Orthorhombic MnFe3PdPt5 from first principles

MnFe3PdPt5 was derived from Fe4PdNi5 (Pmmm) by replacing 25% of the Fe by Mn in an ordered pattern, then replacing Ni by Pt.

The DFT code relaxed the cell in PBEsol, with the DFT code's soft PAW datasets, plane waves to 420 eV, Gaussian smearing of 0.1 eV. A copy was also relaxed with the machine-learned potential MACE-MPA-0.

Computing times, on virtual CPUs of a shared AMD EPYC server
Method | k-points | One run
PBEsol | 12×9×2 | 3.1 min on 1 CPU
r2SCAN | 12×9×2 | 2.2 min on 2 CPUs
MACE-MPA-0 | n/a | under 1 s on 1 CPU
PBEsol+DMFT (w2dynamics) | 12×10×2 | not given
One run is the wall time to compute the 10-atom cell from scratch, at fixed geometry with those k-points, plus any analysis of its bands, orbitals and charges, which differs between methods. DMFT's k-points and times are for primitive cells, which can have fewer atoms, and one run covers its bands and all the iterations of its loop.

The formation energy's elemental references include antiferromagnetic fcc Mn. Bulk MnFe3PdPt5 was computed with parallel spins. At its relaxed geometry under PBEsol, the lower of two antiparallel starts ends about 60 meV per magnetic atom lower, so the moment, gap and stability given are not the ground state's.

The crystal is orthorhombic (Pmm2). Its primitive cell in JSON:
{"lattice_angstrom": [[2.7278, 0.0, 0.0], [0.0, 3.7087, 0.0], [0.0, 0.0, 13.7457]], "species": ["Mn", "Fe", "Fe", "Fe", "Pt", "Pt", "Pt", "Pt", "Pt", "Pd"], "fractional": [[0.0, 0.0, 0.0968], [0.0, 0.0, 0.8961], [0.0, 0.0, 0.3025], [0.0, 0.0, 0.7036], [0.5, 0.5, 0.9974], [0.5, 0.5, 0.1983], [0.5, 0.5, 0.8025], [0.5, 0.5, 0.394], [0.5, 0.5, 0.608], [0.0, 0.0, 0.5009]]}

Property | PBEsol | MACE-MPA-0
Formation energy (eV/atom) | −0.177 | −0.232
Spin moment per atom (μB) | 1.45 | n/a
Volume per atom (Å³) | 13.91 | 14.56
Bulk modulus (GPa) | 215 | 197

It has no band gap in PBEsol, and the states at the Fermi level are mainly Fe d and Pt d. r2SCAN in a DFT program disagrees on the formation energy, giving −0.361 eV/atom. The hybrid HSEsol in a DFT program has no result, as it relaxes the parent to another structure. The hybrid HSE06 in a DFT program has no result, as it relaxes the parent to another structure. Dynamical mean-field theory (PBEsol+DMFT in w2dynamics; U = 6.6 eV and J = 0.82 eV on Fe d; U = 6 eV and J = 0.76 eV on Mn d; U = 5.1 eV and J = 0.7 eV on Pd d) describes the paramagnet at 600 K. Such results depend on U and J. The paramagnet is a bad metal, in which d electrons of Mn and Fe scatter too strongly to form quasiparticles, so it has no mass enhancement. It has unscreened d moments of up to 3.8 μB.

At 0 K, PBEsol finds no imaginary vibration at the zone centre.